Relaxed structures: LiNbO3

In LiNbO3, every Nb atom was replaced by Ta or Bi. Each began in the structure of LiNbO3, and the atoms and the lattice relaxed within its symmetry.

LiBiO3 (R-3c), relaxed in PBEsol (VASP):
{"group": "R-3c", "cell": {"a": 5.404, "c": 14.222}, "sites": [["Bi", "6b", 0, 0, 0], ["Li", "6a", 0, 0, 0.25], ["O", "18e", 0, 0.3536, 0.25]]}

LiBiO3 (R-3c), held on the lattice of LiNbO3, relaxed in PBEsol (VASP):
{"group": "R-3c", "cell": {"a": 5.184, "c": 13.637}, "sites": [["Bi", "6b", 0, 0, 0], ["Li", "6a", 0, 0, 0.25], ["O", "18e", 0, 0.3436, 0.75]]}
